Computed properties of La3RhTe2 (I4/mmm)

La3RhTe2 was modelled from La3RhSe2 (I4/mmm) by replacing Se by Te.

r2SCAN: meta-GGA DFT (our DFT code), gave the structure
HSE06: hybrid DFT (our DFT code), relaxed for itself
PBEsol: plane-wave DFT (our DFT code), relaxed for itself
HSEsol+SOC: hybrid DFT (our DFT code), relaxed for itself

Computing times, on virtual CPUs of a shared AMD EPYC server
Method | k-points | One run
r2SCAN (our DFT code) | 8×8×8 | 54 s on 1 CPU
r2SCAN (VASP) | 8×8×8 | not given
PBEsol (our DFT code) | 8×8×8 | 44 s on 1 CPU
TM (VASP) | 8×8×8 | not given
r2SCAN+SOC (our DFT code) | 8×8×8 | 77 s on 2 CPUs
HSE06 (our DFT code) | 7×7×7 | 38 s on 8 CPUs
HSEsol+SOC (our DFT code) | 7×7×7 | 1.8 min on 16 CPUs
One run is the wall time to compute the 6-atom cell from scratch, at fixed geometry with those k-points, plus any analysis of its bands, orbitals and charges, which differs between methods.

HSE06 tends to make a metal's bands too wide and its moments too large, so a GGA is often nearer to measurement. HSEsol+SOC tends to make a metal's bands too wide and its moments too large, so a GGA is often nearer to measurement. HSEsol is HSE06's screened hybrid on PBEsol in place of PBE. The density of states is a broadened average over interpolated bands, and can be 20% or more from the value at the Fermi level itself.

data_La3RhTe2
_symmetry_space_group_name_H-M 'I4/mmm'
_symmetry_Int_Tables_number 139
_cell_length_a 4.55
_cell_length_b 4.55
_cell_length_c 18.759
_cell_angle_alpha 90
_cell_angle_beta 90
_cell_angle_gamma 90
loop_
_atom_site_label
_atom_site_fract_x
_atom_site_fract_y
_atom_site_fract_z
Te1 0 0 0.1743
Rh1 0 0 0.5
La1 0 0 0
La2 0 0 0.3584

Property | r2SCAN | HSE06 | PBEsol | HSEsol+SOC
Formation energy (eV/atom) | −1.451 | −1.467 | −1.206 | n/a
Volume per atom (Å³) | 32.36 | 31.98 | 30.69 | 30.94
Bulk modulus (GPa) | n/a | 54 | 58 | n/a
Density of states at E_F (states/eV per atom) | 0.70 | 0.54 | 0.84 | 0.54
Shear modulus (GPa) | n/a | 27 | 26 | n/a
Debye temperature from elasticity (K) | n/a | 210 | 205 | n/a
Highest phonon at Γ (cm⁻¹) | n/a | 144 | 150 | n/a

It has no band gap in r2SCAN. It has none in HSE06 or HSEsol+SOC either.

At 0 K, PBEsol finds no imaginary vibration at the zone centre, though HSE06 finds it unstable, with imaginary vibration at the zone centre (down to 35i cm⁻¹).